Trigonal Ca2CdSeO6 from first principles

Ca2CdSeO6 was built from Mg2CdTeO6 (R3) by replacing Mg by Ca, then replacing Te by Se.

Structure relaxed by r2SCAN in our DFT code. Relaxed separately: the hybrid HSE06 (our DFT code), PBEsol (our DFT code) and the machine-learned potential CHGNet 0.3.0+D3(BJ).

Computing times, on virtual CPUs of a shared AMD EPYC server
Method | k-points | One run
r2SCAN (our DFT code) | 5×5×5 | 33 s on 1 CPU
PBEsol (our DFT code) | 5×5×5 | 19 s on 1 CPU
r2SCAN+D3(BJ)-ATM (our DFT code) | 5×5×5 | 17 s on 1 CPU
SCAN+rVV10 (VASP) | 5×5×5 | not given
B1WC (VASP) | 3×3×3 | not given
HSE06 (our DFT code) | 3×3×3 | 45 s on 1 CPU
CHGNet 0.3.0+D3(BJ) | n/a | under 1 s on 1 CPU
One run is the wall time to compute the 10-atom cell from scratch, at fixed geometry with those k-points, plus any analysis of its bands, orbitals and charges, which differs between methods. Semilocal runs correct the energies, forces and stresses of B1WC (VASP) and HSE06 (our DFT code) for a coarse k-mesh, and a single run's time leaves them out.

The HSE06 k-mesh is coarse, which can put its gap about 0.05 eV off.

Trigonal, R-3 (No. 148, hexagonal axes), with a = 5.638 Å, c = 13.109 Å
O 18f (0.2330, 0.2824, 0.0798)
Ca 6c (0, 0, 0.2383)
Cd 3b (0, 0, 1/2)
Se 3a (0, 0, 0)

Ca has 6 O at 2.32 to 2.55 Å; Cd has 6 O at 2.25 Å; Se has 6 O at 1.81 Å.

Band gap (eV): r2SCAN gives 2.15, HSE06 gives 3.32, PBEsol gives 1.57
Formation energy (eV/atom): r2SCAN gives −1.914, HSE06 gives −1.749, PBEsol gives −1.816
Volume per atom (Å³): r2SCAN gives 12.03, HSE06 gives 12.00, PBEsol gives 11.98, CHGNet 0.3.0+D3(BJ) gives 12.22
Mean static permittivity: r2SCAN gives 17.4, PBEsol gives 19.1
Bulk modulus (GPa): HSE06 gives 132, PBEsol gives 126, CHGNet 0.3.0+D3(BJ) gives 155
Harmonic-mean electron mass (m_e): r2SCAN gives 0.478, HSE06 gives 0.432, PBEsol gives 0.499
Mean electronic permittivity: r2SCAN gives 4.09, PBEsol gives 4.63

In r2SCAN the gap is indirect; the valence edge is mainly O p.

At 0 K, r2SCAN finds no imaginary vibration at the zone centre, though CHGNet 0.3.0+D3(BJ) finds it unstable, with imaginary vibration in a supercell of 80 atoms (down to 54i cm⁻¹).